Relaxed structures: Ca2SiO4

In Ca2SiO4, one Ca atom in 10 was replaced by Ti or W. All runs used one cell of 35 atoms, in which the atoms and the lattice relaxed.

Ti substituting for Ca in Ca2SiO4 (I4/mmm), 1 in 10, spin-polarized, relaxed in r2SCAN:
{"group": "I4", "cell": {"a": 7.935, "c": 11.647}, "sites": [["Ca", "2a", 0, 0, 0.7532], ["Ca", "8c", 0.0986, 0.2988, 0.2533], ["Ca", "8c", 0.1052, 0.3021, 0.5463], ["O", "2a", 0, 0, 0.2427], ["O", "2a", 0, 0, 0.5568], ["O", "4b", 0, 0.5, 0.4042], ["O", "8c", 0.0969, 0.2881, 0.0545], ["O", "8c", 0.0997, 0.7999, 0.4013], ["O", "8c", 0.0998, 0.3047, 0.7436], ["O", "8c", 0.1004, 0.7999, 0.8952], ["Si", "2a", 0, 0, 0.4035], ["Si", "8c", 0.0987, 0.2978, 0.8992], ["Ti", "2a", 0, 0, 0.0618]]}

Ti substituting for Ca in Ca2SiO4 (I4/mmm), 1 in 10, spin-polarized, relaxed in PBEsol:
{"group": "I4", "cell": {"a": 7.929, "c": 11.591}, "sites": [["Ca", "2a", 0, 0, 0.7531], ["Ca", "8c", 0.0981, 0.2982, 0.253], ["Ca", "8c", 0.1075, 0.3026, 0.5466], ["O", "2a", 0, 0, 0.2424], ["O", "2a", 0, 0, 0.5583], ["O", "4b", 0, 0.5, 0.4059], ["O", "8c", 0.0958, 0.2843, 0.0551], ["O", "8c", 0.0994, 0.7996, 0.402], ["O", "8c", 0.0999, 0.3066, 0.7426], ["O", "8c", 0.1007, 0.7997, 0.8935], ["Si", "2a", 0, 0, 0.4046], ["Si", "8c", 0.0985, 0.2978, 0.8989], ["Ti", "2a", 0, 0, 0.0635]]}

W substituting for Ca in Ca2SiO4 (I4/mmm), 1 in 10, spin-polarized, relaxed in r2SCAN:
{"group": "I4", "cell": {"a": 7.918, "c": 11.776}, "sites": [["Ca", "2a", 0, 0, 0.9516], ["Ca", "8c", 0.0961, 0.292, 0.4522], ["Ca", "8c", 0.1113, 0.3037, 0.7459], ["O", "2a", 0, 0, 0.4584], ["O", "2a", 0, 0, 0.7598], ["O", "4b", 0, 0.5, 0.1101], ["O", "8c", 0.0895, 0.27, 0.2516], ["O", "8c", 0.0994, 0.7968, 0.6084], ["O", "8c", 0.102, 0.3131, 0.9424], ["O", "8c", 0.102, 0.7978, 0.0857], ["Si", "2a", 0, 0, 0.6093], ["Si", "8c", 0.0973, 0.2971, 0.0959], ["W", "2a", 0, 0, 0.2721]]}

W substituting for Ca in Ca2SiO4 (I4/mmm), 1 in 10, spin-polarized, relaxed in PBEsol:
{"group": "I4", "cell": {"a": 7.917, "c": 11.71}, "sites": [["Ca", "2a", 0, 0, 0.7516], ["Ca", "8c", 0.0955, 0.2906, 0.2516], ["Ca", "8c", 0.1141, 0.3041, 0.5462], ["O", "2a", 0, 0, 0.2578], ["O", "2a", 0, 0, 0.5614], ["O", "4b", 0, 0.5, 0.4124], ["O", "8c", 0.0883, 0.266, 0.052], ["O", "8c", 0.0988, 0.7965, 0.4094], ["O", "8c", 0.1023, 0.3153, 0.7416], ["O", "8c", 0.1024, 0.7975, 0.8841], ["Si", "2a", 0, 0, 0.4105], ["Si", "8c", 0.0971, 0.2975, 0.8955], ["W", "2a", 0, 0, 0.0727]]}
